Relaxed structures: YNbO4

One point defect at a time was put into YNbO4: Nb-on-Y antisite; O interstitial; Nb interstitial. The perfect cell has 24 atoms. Its lattice was held, and the atoms relaxed.

YNbO4 (P2/c), relaxed in HSE06:
{"group": "P2/c", "cell": {"a": 5.096, "b": 5.434, "c": 5.294, "beta": 95.99}, "sites": [["Nb", "2e", 0, 0.2003, 0.75], ["O", "4g", 0.2342, 0.0614, 0.5156], ["O", "4g", 0.247, 0.4167, 0.9023], ["Y", "2f", 0.5, 0.2604, 0.25]]}

YNbO4 (P2/c), relaxed in r2SCAN+rVV10:
{"group": "P2/c", "cell": {"a": 5.095, "b": 5.403, "c": 5.3, "beta": 95.59}, "sites": [["Nb", "2e", 0, 0.2052, 0.75], ["O", "4g", 0.2367, 0.0589, 0.5208], ["O", "4g", 0.2464, 0.4231, 0.9064], ["Y", "2f", 0.5, 0.2589, 0.25]]}

A neutral Nb-on-Y antisite in YNbO4 (P2/c), 24-atom cell, spin-polarized, relaxed in HSE06:
24
Lattice="-4.9976 4.819 -0.4036 0.7191 5.0994 -5.3828 0.1767 -5.0775 -5.4482" pbc="T T T"
Y -0.403 2.496 -9.509
O -3.737 6.096 -8.9
O -2.211 3.711 -8.778
O -1.514 1.121 -7.862
O -0.037 -1.272 -7.762
Y -3.304 2.389 -7.159
Nb -0.798 -0.026 -6.594
Nb -0.492 5.006 -6.558
O -2.208 -1.239 -5.969
O -1.795 3.723 -5.912
O 0.253 -3.961 -5.77
O 0.38 1.253 -5.737
O -4.574 3.616 -5.534
O -1.939 6.178 -5.311
O -4.361 8.669 -5.347
O -2.178 1.124 -5.182
Nb -3.595 -0.193 -4.635
Nb -3.323 4.895 -4.613
Nb -0.852 2.485 -4.079
O -4.253 6.351 -3.62
O -2.569 3.435 -3.487
O -1.771 1.157 -2.448
O -0.297 -1.235 -2.314
Y -3.644 2.312 -1.735

A neutral Nb-on-Y antisite in YNbO4 (P2/c), 24-atom cell, spin-polarized, relaxed in PBEsol:
24
Lattice="-4.982 4.808 -0.4023 0.7203 5.0932 -5.3442 0.1692 -5.0715 -5.4103" pbc="T T T"
Y -0.403 2.491 -9.444
O -3.736 6.092 -8.8
O -2.202 3.696 -8.678
O -1.503 1.12 -7.856
O -0.049 -1.332 -7.756
Y -3.27 2.374 -7.094
Nb -0.792 -0.037 -6.564
Nb -0.494 5.009 -6.529
O -2.18 -1.275 -5.907
O -1.786 3.699 -5.839
O 0.216 -3.922 -5.714
O 0.369 1.269 -5.665
O -4.525 3.634 -5.517
O -1.964 6.14 -5.3
O -4.33 8.651 -5.337
O -2.184 1.122 -5.175
Nb -3.59 -0.197 -4.602
Nb -3.315 4.885 -4.556
Nb -0.851 2.481 -4.029
O -4.216 6.263 -3.555
O -2.59 3.503 -3.426
O -1.752 1.215 -2.478
O -0.3 -1.237 -2.347
Y -3.664 2.314 -1.713

A neutral Nb-on-Y antisite in YNbO4 (P2/c), 24-atom cell, spin-polarized, relaxed in r2SCAN:
24
Lattice="-5.0314 4.8451 -0.4063 0.7052 5.1108 -5.3803 0.19 -5.0889 -5.4435" pbc="T T T"
Y -0.414 2.505 -9.513
O -3.793 6.119 -8.871
O -2.218 3.733 -8.746
O -1.542 1.111 -7.893
O -0.023 -1.285 -7.779
Y -3.315 2.402 -7.142
Nb -0.801 -0.03 -6.609
Nb -0.511 5.029 -6.575
O -2.193 -1.25 -5.952
O -1.784 3.722 -5.898
O 0.239 -3.954 -5.756
O 0.343 1.274 -5.727
O -4.581 3.645 -5.542
O -4.372 8.692 -5.36
O -1.988 6.193 -5.323
O -2.222 1.145 -5.198
Nb -3.612 -0.182 -4.613
Nb -3.356 4.917 -4.572
Nb -0.863 2.494 -4.084
O -4.288 6.373 -3.603
O -2.594 3.457 -3.468
O -1.792 1.178 -2.472
O -0.274 -1.218 -2.344
Y -3.68 2.333 -1.723

A neutral Nb-on-Y antisite in YNbO4 (P2/c), 24-atom cell, spin-polarized, relaxed in r2SCAN+rVV10:
24
Lattice="-5.0218 4.8378 -0.4056 0.6993 5.0998 -5.3535 0.1914 -5.078 -5.4161" pbc="T T T"
Y -0.417 2.501 -9.469
O -3.802 6.103 -8.811
O -2.206 3.732 -8.684
O -1.55 1.098 -7.874
O -0.019 -1.286 -7.754
Y -3.305 2.398 -7.101
Nb -0.799 -0.031 -6.583
Nb -0.514 5.021 -6.549
O -2.18 -1.253 -5.915
O -1.767 3.702 -5.857
O 0.23 -3.938 -5.721
O 0.322 1.284 -5.689
O -4.566 3.645 -5.524
O -1.993 6.177 -5.306
O -4.352 8.675 -5.344
O -2.232 1.146 -5.184
Nb -3.605 -0.18 -4.582
Nb -3.353 4.909 -4.531
Nb -0.863 2.49 -4.068
O -4.281 6.363 -3.577
O -2.593 3.451 -3.443
O -1.791 1.181 -2.474
O -0.26 -1.203 -2.351
Y -3.678 2.331 -1.71

A neutral O interstitial in YNbO4 (P2/c), 24-atom cell, relaxed in HSE06:
25
Lattice="-4.9976 4.819 -0.4036 0.7191 5.0994 -5.3828 0.1767 -5.0775 -5.4482" pbc="T T T"
O -2.084 3.681 -8.884
O -4.31 4.233 -8.142
O -1.414 1.127 -7.931
O -0.294 -1.622 -7.639
Y -3.258 2.354 -7.202
Nb -0.882 0.025 -6.573
Nb -0.533 5.048 -6.634
O -2.286 -1.273 -6.026
O -1.917 3.78 -6.007
O 0.192 -3.911 -5.865
O 0.399 1.29 -5.769
O -2.231 1.05 -5.411
O -1.967 6.165 -5.348
O 0.353 -1.113 -5.148
O 0.594 3.941 -4.988
Nb -3.639 -0.265 -4.66
Nb -3.351 4.931 -4.7
Y -1.08 -2.618 -4.216
Y -0.942 2.445 -4.223
O -4.284 1.205 -3.711
O -4.148 6.157 -3.586
O -2.738 3.701 -3.492
O -1.882 1.147 -2.5
O -0.39 -1.275 -2.313
Y -3.71 2.348 -1.796

A neutral O interstitial in YNbO4 (P2/c), 24-atom cell, relaxed in PBEsol:
25
Lattice="-4.982 4.808 -0.4023 0.7203 5.0932 -5.3442 0.1692 -5.0714 -5.4103" pbc="T T T"
O -2.069 3.669 -8.782
O -4.296 4.239 -8.123
O -1.421 1.127 -7.908
O -0.301 -1.635 -7.592
Y -3.256 2.357 -7.146
Nb -0.529 5.041 -6.595
Nb -0.887 0.026 -6.533
O -2.267 -1.292 -5.956
O -1.901 3.764 -5.947
O 0.178 -3.903 -5.809
O 0.39 1.29 -5.724
O -4.612 3.681 -5.531
O -2.247 1.056 -5.385
O -1.966 6.166 -5.323
O 0.612 3.909 -4.979
Nb -3.341 4.922 -4.661
Nb -3.636 -0.277 -4.618
Y -1.08 -2.614 -4.192
Y -0.947 2.441 -4.2
O -4.278 1.206 -3.661
O -4.144 6.158 -3.542
O -2.731 3.688 -3.434
O -1.878 1.16 -2.505
O -0.384 -1.276 -2.332
Y -3.704 2.348 -1.77

A neutral O interstitial in YNbO4 (P2/c), 24-atom cell, relaxed in r2SCAN:
25
Lattice="-5.0314 4.8451 -0.4064 0.7052 5.1108 -5.3803 0.19 -5.0889 -5.4435" pbc="T T T"
O -2.099 3.698 -8.852
O -4.342 4.277 -8.165
O -1.439 1.135 -7.95
O -0.292 -1.641 -7.631
Y -3.285 2.378 -7.193
Nb -0.89 0.033 -6.582
Nb -0.553 5.062 -6.65
O -2.274 -1.282 -6.001
O -1.921 3.786 -5.995
O 0.185 -3.917 -5.855
O 0.38 1.298 -5.768
O -4.654 3.722 -5.558
O -2.26 1.065 -5.42
O -2.01 6.194 -5.354
O 0.608 3.929 -5
Nb -3.381 4.953 -4.681
Nb -3.653 -0.258 -4.643
Y -1.08 -2.618 -4.217
Y -0.958 2.457 -4.225
O -4.311 1.228 -3.7
O -4.2 6.186 -3.572
O -2.749 3.721 -3.466
O -1.904 1.159 -2.518
O -0.374 -1.271 -2.335
Y -3.735 2.369 -1.786

A neutral O interstitial in YNbO4 (P2/c), 24-atom cell, relaxed in r2SCAN+rVV10:
25
Lattice="-5.0218 4.8378 -0.4056 0.6993 5.0998 -5.3536 0.1914 -5.078 -5.4161" pbc="T T T"
O -2.094 3.695 -8.792
O -4.34 4.275 -8.137
O -1.443 1.132 -7.923
O -0.291 -1.645 -7.591
Y -3.28 2.378 -7.155
Nb -0.892 0.033 -6.555
Nb -0.555 5.051 -6.624
O -2.261 -1.283 -5.959
O -1.915 3.778 -5.96
O 0.183 -3.909 -5.822
O 0.374 1.294 -5.739
O -4.637 3.713 -5.536
O -2.263 1.067 -5.398
O -4.409 8.75 -5.39
O -2.014 6.184 -5.333
Nb -3.376 4.945 -4.652
Nb -3.644 -0.255 -4.614
Y -1.078 -2.611 -4.199
Y -0.959 2.454 -4.205
O -4.304 1.232 -3.676
O -4.201 6.177 -3.547
O -2.739 3.718 -3.435
O -1.904 1.158 -2.516
O -0.366 -1.265 -2.339
Y -3.729 2.369 -1.773

A neutral Nb interstitial in YNbO4 (P2/c), 24-atom cell, spin-polarized, relaxed in HSE06:
25
Lattice="-4.9976 4.819 -0.4036 0.7191 5.0994 -5.3828 0.1767 -5.0775 -5.4482" pbc="T T T"
Nb -0.575 -0.049 -9.08
O -3.918 6.115 -8.99
O -2.295 3.736 -8.801
O -1.459 1.31 -7.791
O 0.085 -1.414 -7.668
Y -3.254 2.356 -7.103
Nb -0.505 5.034 -6.614
Nb -0.785 -0.054 -6.539
O -4.436 6.005 -6.173
O -2.24 -1.298 -6.006
O -1.922 3.868 -6.035
O 0.254 -3.979 -5.871
O -4.551 3.615 -5.489
O -2.24 1.09 -5.303
O -1.799 6.227 -5.212
O 0.541 3.835 -5.024
Nb -3.615 -0.24 -4.733
Nb -3.288 4.942 -4.695
Y -1.151 -2.344 -4.121
Y -0.823 2.225 -4.085
O -4.098 6.061 -3.493
O -2.465 3.682 -3.422
O -1.956 1.102 -2.479
O -0.298 -1.227 -2.346
Y -3.692 2.345 -1.809

A neutral Nb interstitial in YNbO4 (P2/c), 24-atom cell, spin-polarized, relaxed in PBEsol:
25
Lattice="-4.982 4.808 -0.4023 0.7203 5.0932 -5.3442 0.1692 -5.0715 -5.4103" pbc="T T T"
Nb -0.572 -0.05 -9.087
O -3.913 6.075 -8.887
O -2.27 3.712 -8.696
O -1.464 1.294 -7.776
O 0.093 -1.401 -7.653
Y -3.248 2.349 -7.053
Nb -0.503 5.027 -6.557
Nb -0.784 -0.056 -6.519
O -2.208 -1.314 -5.946
O -1.881 3.812 -5.935
O 0.203 -3.926 -5.778
O 0.525 1.2 -5.715
O -4.528 3.601 -5.486
O -2.242 1.09 -5.302
O -1.85 6.223 -5.205
O 0.605 3.825 -5.007
Nb -3.577 -0.243 -4.678
Nb -3.314 4.932 -4.646
Y -1.136 -2.354 -4.101
Y -0.835 2.233 -4.066
O -2.458 3.702 -3.358
O -4.111 6.065 -3.429
O -1.973 1.093 -2.499
O -0.272 -1.221 -2.363
Y -3.684 2.338 -1.775

A neutral Nb interstitial in YNbO4 (P2/c), 24-atom cell, spin-polarized, relaxed in r2SCAN:
25
Lattice="-5.0314 4.8451 -0.4063 0.7052 5.1108 -5.3803 0.19 -5.0889 -5.4435" pbc="T T T"
Nb -0.578 -0.046 -9.113
O -3.948 6.136 -8.963
O -2.299 3.749 -8.77
O -1.475 1.314 -7.81
O 0.094 -1.411 -7.686
Y -3.277 2.373 -7.101
Nb -0.789 -0.051 -6.557
Nb -0.524 5.049 -6.618
O -2.227 -1.299 -5.99
O -1.915 3.854 -5.999
O 0.231 -3.958 -5.837
O 0.536 1.195 -5.757
O -4.567 3.631 -5.508
O -2.265 1.107 -5.323
O -1.869 6.258 -5.227
O 0.575 3.835 -5.03
Nb -3.614 -0.227 -4.707
Nb -3.338 4.962 -4.674
Y -1.141 -2.351 -4.127
Y -0.841 2.24 -4.093
O -4.156 6.092 -3.47
O -2.497 3.706 -3.399
O -1.98 1.106 -2.499
O -0.28 -1.224 -2.363
Y -3.715 2.362 -1.794

A neutral Nb interstitial in YNbO4 (P2/c), 24-atom cell, spin-polarized, relaxed in r2SCAN+rVV10:
25
Lattice="-5.0218 4.8378 -0.4056 0.6993 5.0998 -5.3535 0.1914 -5.078 -5.4161" pbc="T T T"
Nb -0.576 -0.045 -9.092
O -3.946 6.119 -8.901
O -2.286 3.742 -8.707
O -1.477 1.311 -7.787
O 0.099 -1.406 -7.662
Y -3.271 2.37 -7.065
Nb -0.526 5.039 -6.595
Nb -0.787 -0.05 -6.536
O -2.211 -1.298 -5.953
O -1.896 3.835 -5.948
O 0.211 -3.937 -5.79
O 0.52 1.195 -5.722
O -4.55 3.624 -5.493
O -2.268 1.109 -5.309
O -1.889 6.249 -5.216
O 0.592 3.824 -5.015
Nb -3.598 -0.224 -4.671
Nb -3.344 4.954 -4.64
Y -1.134 -2.35 -4.112
Y -0.845 2.241 -4.079
O -2.494 3.706 -3.364
O -4.164 6.083 -3.436
O -1.986 1.1 -2.503
O -0.267 -1.216 -2.366
Y -3.709 2.359 -1.777
